Crystal record: ZrTiV2O8 (P1)

This crystal was built from HfO2 (P21/c) by replacing 50% of the Hf by Zr in an ordered pattern, then replacing Hf by V, then replacing 50% of the Zr by Ti in an ordered pattern.

r2SCAN: meta-GGA DFT (our DFT code), gave the structure
HSE06: hybrid DFT (our DFT code), relaxed for itself

Computing times, on virtual CPUs of a shared AMD EPYC server
Method | k-points | One run
r2SCAN (our DFT code) | 6×6×6 | 4.4 min on 2 CPUs
MVS (VASP) | 6×6×6 | not given
HISS (our DFT code) | 6×6×6 | 2.1 min on 16 CPUs
HSE06 (our DFT code) | 6×6×6 | 7.2 min on 8 CPUs
PBEsol+DMFT (w2dynamics) | 8×8×6 | not given
One run is the wall time to compute the 12-atom cell from scratch, at fixed geometry with those k-points, plus any analysis of its bands, orbitals and charges, which differs between methods. DMFT's k-points and times are for primitive cells, which can have fewer atoms, and one run covers its bands and all the iterations of its loop.

Bulk ZrTiV2O8 was computed with parallel spins. At its relaxed geometry under PBEsol, the lower of two antiparallel starts ends within 15 meV per magnetic atom, so the true order is left open.

data_ZrTiV2O8
_symmetry_space_group_name_H-M 'P1'
_symmetry_Int_Tables_number 1
_cell_length_a 4.646
_cell_length_b 4.951
_cell_length_c 5.506
_cell_angle_alpha 90.45
_cell_angle_beta 90.24
_cell_angle_gamma 91.34
loop_
_atom_site_label
_atom_site_fract_x
_atom_site_fract_y
_atom_site_fract_z
O1 0.2033 0.935 0.389
O2 0.7536 0.0668 0.6063
O3 0.7412 0.1035 0.1034
O4 0.2735 0.9161 0.8773
O5 0.8004 0.5551 0.3936
O6 0.2504 0.4157 0.6226
O7 0.2745 0.3954 0.1144
O8 0.7341 0.5791 0.8778
Ti1 0.983 0.7713 0.6786
V1 0.9982 0.2457 0.3277
V2 0.4798 0.2614 0.8231
Zr1 0.5081 0.7549 0.186

At 0 K, r2SCAN finds no imaginary vibration at the zone centre. Its r2SCAN energy of mixing from ZrVO4 and TiVO4 in the Pc structure is +17 meV/atom.

Method | Band gap (eV) | Formation energy (eV/atom) | Spin moment per atom (μB) | Volume per atom (Å³)
r2SCAN | 0.21 | −3.030 | 0.17 | 10.55
HSE06 | 2.24 | −2.951 | 0.17 | 10.48

The r2SCAN gap is so narrow that the bands may be crossed or inverted. The hybrid HISS in our DFT code disagrees on the band gap, giving 3.49 eV. Local-orbital PBEsol in the program SIESTA has no result, as its relaxation didn't settle in 14 steps. r2SCAN+rVV10 in our DFT code has no result, as its relaxation didn't settle in 14 steps. Dynamical mean-field theory (PBEsol+DMFT in w2dynamics; U = 5.8 eV and J = 0.64 eV on V d; a static U of 8 eV on O p) describes the paramagnet at 600 K. Such results depend on U and J, and a gap is typically 0.6 eV off. The paramagnet is an insulator, whose states are 81% V d just below the gap and 80% just above. It has a gap of about 0.3 eV and unscreened d moments of up to 1.0 μB.